Relaxed structures: BeZn4SeTe4

Biaxial strain was applied to BeZn4SeTe4 in the (100) plane. Positive strain is tensile. Indices refer to the conventional cell of the ordered crystal (Imm2). On the tetragonal axes of the simpler crystal in which Se and Te aren't told apart, (100) is of the type {100}. The atoms and the rest of the lattice relaxed, so that the only stress is the imposed one.

BeZn4SeTe4 (Imm2), +0.5% biaxial strain in the (100) plane, relaxed in r2SCAN:
{"group": "Imm2", "cell": {"a": 4.183, "b": 4.217, "c": 29.854}, "sites": [["Be", "2b", 0, 0.5, 0.7032], ["Se", "2a", 0, 0, 0.3469], ["Te", "2a", 0, 0, 0.1576], ["Te", "2a", 0, 0, 0.5513], ["Te", "2a", 0, 0, 0.7483], ["Te", "2a", 0, 0, 0.9453], ["Zn", "2b", 0, 0.5, 0.1045], ["Zn", "2b", 0, 0.5, 0.3017], ["Zn", "2b", 0, 0.5, 0.4985], ["Zn", "2b", 0, 0.5, 0.8927]]}

BeZn4SeTe4 (Imm2), +0.5% biaxial strain in the (100) plane, relaxed in PBEsol:
{"group": "Imm2", "cell": {"a": 4.15, "b": 4.185, "c": 29.616}, "sites": [["Be", "2b", 0, 0.5, 0.7032], ["Se", "2a", 0, 0, 0.3468], ["Te", "2a", 0, 0, 0.1578], ["Te", "2a", 0, 0, 0.5514], ["Te", "2a", 0, 0, 0.7479], ["Te", "2a", 0, 0, 0.9454], ["Zn", "2b", 0, 0.5, 0.1047], ["Zn", "2b", 0, 0.5, 0.3015], ["Zn", "2b", 0, 0.5, 0.4986], ["Zn", "2b", 0, 0.5, 0.8927]]}

BeZn4SeTe4 (Imm2), +1% biaxial strain in the (100) plane, relaxed in r2SCAN:
{"group": "Imm2", "cell": {"a": 4.17, "b": 4.238, "c": 30.002}, "sites": [["Be", "2a", 0, 0, 0.7032], ["Se", "2b", 0, 0.5, 0.3468], ["Te", "2b", 0, 0.5, 0.1575], ["Te", "2b", 0, 0.5, 0.5511], ["Te", "2b", 0, 0.5, 0.7482], ["Te", "2b", 0, 0.5, 0.9452], ["Zn", "2a", 0, 0, 0.1046], ["Zn", "2a", 0, 0, 0.3018], ["Zn", "2a", 0, 0, 0.4986], ["Zn", "2a", 0, 0, 0.8929]]}

BeZn4SeTe4 (Imm2), +1% biaxial strain in the (100) plane, relaxed in PBEsol:
{"group": "Imm2", "cell": {"a": 4.137, "b": 4.206, "c": 29.764}, "sites": [["Be", "2a", 0, 0, 0.7032], ["Se", "2b", 0, 0.5, 0.3467], ["Te", "2b", 0, 0.5, 0.1577], ["Te", "2b", 0, 0.5, 0.5513], ["Te", "2b", 0, 0.5, 0.7478], ["Te", "2b", 0, 0.5, 0.9453], ["Zn", "2a", 0, 0, 0.1048], ["Zn", "2a", 0, 0, 0.3016], ["Zn", "2a", 0, 0, 0.4988], ["Zn", "2a", 0, 0, 0.8929]]}

BeZn4SeTe4 (Imm2), +1.5% biaxial strain in the (100) plane, relaxed in r2SCAN:
{"group": "Imm2", "cell": {"a": 4.158, "b": 4.259, "c": 30.151}, "sites": [["Be", "2a", 0, 0, 0.7032], ["Se", "2b", 0, 0.5, 0.3468], ["Te", "2b", 0, 0.5, 0.1573], ["Te", "2b", 0, 0.5, 0.551], ["Te", "2b", 0, 0.5, 0.7481], ["Te", "2b", 0, 0.5, 0.9452], ["Zn", "2a", 0, 0, 0.1047], ["Zn", "2a", 0, 0, 0.3019], ["Zn", "2a", 0, 0, 0.4988], ["Zn", "2a", 0, 0, 0.8931]]}

BeZn4SeTe4 (Imm2), +1.5% biaxial strain in the (100) plane, relaxed in PBEsol:
{"group": "Imm2", "cell": {"a": 4.124, "b": 4.227, "c": 29.911}, "sites": [["Be", "2a", 0, 0, 0.7033], ["Se", "2b", 0, 0.5, 0.3466], ["Te", "2b", 0, 0.5, 0.1575], ["Te", "2b", 0, 0.5, 0.5511], ["Te", "2b", 0, 0.5, 0.7477], ["Te", "2b", 0, 0.5, 0.9452], ["Zn", "2a", 0, 0, 0.1049], ["Zn", "2a", 0, 0, 0.3017], ["Zn", "2a", 0, 0, 0.4989], ["Zn", "2a", 0, 0, 0.8931]]}

BeZn4SeTe4 (Imm2), +1.5% biaxial strain in the (100) plane, other dimensions held, relaxed in r2SCAN:
{"group": "Imm2", "cell": {"a": 4.196, "b": 4.259, "c": 30.151}, "sites": [["Be", "2a", 0, 0, 0.7032], ["Se", "2b", 0, 0.5, 0.3469], ["Te", "2b", 0, 0.5, 0.1574], ["Te", "2b", 0, 0.5, 0.5511], ["Te", "2b", 0, 0.5, 0.7482], ["Te", "2b", 0, 0.5, 0.9453], ["Zn", "2a", 0, 0, 0.1045], ["Zn", "2a", 0, 0, 0.3018], ["Zn", "2a", 0, 0, 0.4986], ["Zn", "2a", 0, 0, 0.8929]]}

BeZn4SeTe4 (Imm2), +1.5% biaxial strain in the (100) plane, other dimensions held, relaxed in PBEsol:
{"group": "Imm2", "cell": {"a": 4.164, "b": 4.227, "c": 29.911}, "sites": [["Be", "2a", 0, 0, 0.7032], ["Se", "2b", 0, 0.5, 0.3468], ["Te", "2b", 0, 0.5, 0.1576], ["Te", "2b", 0, 0.5, 0.5513], ["Te", "2b", 0, 0.5, 0.7479], ["Te", "2b", 0, 0.5, 0.9454], ["Zn", "2a", 0, 0, 0.1047], ["Zn", "2a", 0, 0, 0.3016], ["Zn", "2a", 0, 0, 0.4987], ["Zn", "2a", 0, 0, 0.8929]]}
